Relaxed structures: CoNiAl3

Films of CoNiAl3 with (010) faces were cut to different thicknesses. Each has the bulk's composition, and bare surfaces. Indices refer to the conventional cell of the ordered crystal (Imm2). The in-plane lattice was held at the bulk's, and all atoms relaxed.

The (010) surface of CoNiAl3 (Imm2), 3.6 Å film, spin-polarized, relaxed in PBEsol (VASP):
10
Lattice="12.7677 0 0 0 2.7765 0 0 0 14.8216" pbc="T T F"
Al 1.189 1.388 6.313
Al 4.001 1.388 6.32
Al 8.899 1.388 6.346
Ni 11.285 1.388 6.818
Co 6.546 1.388 6.924
Co 0.162 0 7.898
Ni 4.901 0 8.003
Al 2.515 0 8.475
Al 7.573 0 8.509
Al 10.385 0 8.502

The (010) surface of CoNiAl3 (Imm2), 5.5 Å film, spin-polarized, relaxed in PBEsol (VASP):
15
Lattice="12.7677 0 0 0 2.7765 0 0 0 16.6432" pbc="T T F"
Al 8.928 1.388 6.24
Al 1.015 1.388 6.536
Al 4.057 1.388 6.491
Ni 11.328 1.388 6.658
Co 6.503 1.388 6.822
Co 0.101 0 8.322
Al 2.543 0 8.322
Ni 5.023 0 8.322
Al 7.642 0 8.322
Al 10.403 0 8.322
Co 6.503 1.388 9.821
Ni 11.328 1.388 9.985
Al 1.015 1.388 10.108
Al 4.057 1.388 10.152
Al 8.928 1.388 10.403

The (010) surface of CoNiAl3 (Imm2), 7.3 Å film, spin-polarized, relaxed in PBEsol (VASP):
20
Lattice="12.7677 0 0 0 2.7765 0 0 0 18.4647" pbc="T T F"
Al 0.976 1.388 6.439
Al 4.124 1.388 6.403
Al 8.921 1.388 6.396
Co 6.563 1.388 6.765
Ni 11.282 1.388 6.772
Co 0.109 0 8.226
Al 2.557 0 8.162
Ni 5.038 0 8.235
Al 7.467 0 8.472
Al 10.417 0 8.469
Al 1.083 1.388 9.992
Al 4.033 1.388 9.996
Co 6.493 1.388 10.239
Ni 11.422 1.388 10.229
Al 8.941 1.388 10.302
Co 0.179 0 11.7
Ni 4.898 0 11.693
Al 7.36 0 12.026
Al 2.538 0 12.069
Al 10.508 0 12.062
